Relaxed structures: BaSrTi2O6

In BaSrTi2O6, every Ba atom was replaced by Ca, Sn or Pb. Each began in the structure of BaSrTi2O6, and the atoms and the lattice relaxed within its symmetry.

CaSrTi2O6 (Amm2), unstable to distortion according to a learned potential, relaxed in PBE (Quantum ESPRESSO):
{"group": "Amm2", "cell": {"a": 3.921, "b": 7.78, "c": 7.831}, "sites": [["Ca", "2b", 0.5, 0, 0.5563], ["O", "2a", 0, 0, 0.3182], ["O", "2a", 0, 0, 0.7355], ["O", "4d", 0, 0.2128, 0.0281], ["O", "4e", 0.5, 0.2436, 0.7755], ["Sr", "2b", 0.5, 0, 0.0516], ["Ti", "4d", 0, 0.2475, 0.7963]]}

PbSrTi2O6 (Amm2), held on the lattice of BaSrTi2O6, relaxed in PBE (Quantum ESPRESSO):
{"group": "Amm2", "cell": {"a": 3.948, "b": 7.898, "c": 8.228}, "sites": [["O", "2a", 0, 0, 0.2798], ["O", "2a", 0, 0, 0.7608], ["O", "4d", 0, 0.2311, 0.0203], ["O", "4e", 0.5, 0.2452, 0.7709], ["Pb", "2b", 0.5, 0, 0.5735], ["Sr", "2b", 0.5, 0, 0.0582], ["Ti", "4d", 0, 0.2468, 0.3035]]}
